Relaxed structures: CaMg2La

In CaMg2La, every Ca atom was replaced by Li, Ba, Er or Lu. Each began in the structure of CaMg2La, and the atoms and the lattice relaxed within its symmetry.

CaMg2La (Fm-3m), relaxed in PBEsol (VASP):
{"group": "Fm-3m", "cell": {"a": 7.835}, "sites": [["Ca", "4a", 0, 0, 0], ["La", "4b", 0, 0, 0.5], ["Mg", "8c", 0.25, 0.25, 0.25]]}

CaMg2La (Fm-3m), relaxed in LDA (Quantum ESPRESSO):
{"group": "Fm-3m", "cell": {"a": 7.721}, "sites": [["Ca", "4a", 0, 0, 0], ["La", "4b", 0, 0, 0.5], ["Mg", "8c", 0.25, 0.25, 0.25]]}

LiMg2La (Fm-3m), relaxed in r2SCAN (VASP):
{"group": "Fm-3m", "cell": {"a": 7.519}, "sites": [["La", "4b", 0, 0, 0.5], ["Li", "4a", 0, 0, 0], ["Mg", "8c", 0.25, 0.25, 0.25]]}

BaMg2La (Fm-3m), relaxed in LDA (Quantum ESPRESSO):
{"group": "Fm-3m", "cell": {"a": 8.046}, "sites": [["Ba", "4a", 0, 0, 0], ["La", "4b", 0, 0, 0.5], ["Mg", "8c", 0.25, 0.25, 0.25]]}

BaMg2La (Fm-3m), relaxed in r2SCAN (VASP):
{"group": "Fm-3m", "cell": {"a": 8.326}, "sites": [["Ba", "4a", 0, 0, 0], ["La", "4b", 0, 0, 0.5], ["Mg", "8c", 0.25, 0.25, 0.25]]}

ErMg2La (Fm-3m), spin-polarized, relaxed in PBEsol (VASP) (doubtful: the run may have ended in a false, metastable or unconverged electronic or spin state):
{"group": "Fm-3m", "cell": {"a": 7.72}, "sites": [["Er", "4a", 0, 0, 0], ["La", "4b", 0, 0, 0.5], ["Mg", "8c", 0.25, 0.25, 0.25]]}

LuMg2La (Fm-3m), relaxed in PBEsol (VASP):
{"group": "Fm-3m", "cell": {"a": 7.589}, "sites": [["La", "4b", 0, 0, 0.5], ["Lu", "4a", 0, 0, 0], ["Mg", "8c", 0.25, 0.25, 0.25]]}

LuMg2La (Fm-3m), relaxed in r2SCAN (VASP):
{"group": "Fm-3m", "cell": {"a": 7.699}, "sites": [["La", "4b", 0, 0, 0.5], ["Lu", "4a", 0, 0, 0], ["Mg", "8c", 0.25, 0.25, 0.25]]}

BaMg2La (Fm-3m), held on the lattice of CaMg2La, relaxed in PBEsol (VASP):
{"group": "Fm-3m", "cell": {"a": 7.835}, "sites": [["Ba", "4a", 0, 0, 0], ["La", "4b", 0, 0, 0.5], ["Mg", "8c", 0.25, 0.25, 0.25]]}

BaMg2La (Fm-3m), held on the lattice of CaMg2La, relaxed in r2SCAN (VASP):
{"group": "Fm-3m", "cell": {"a": 7.948}, "sites": [["Ba", "4a", 0, 0, 0], ["La", "4b", 0, 0, 0.5], ["Mg", "8c", 0.25, 0.25, 0.25]]}
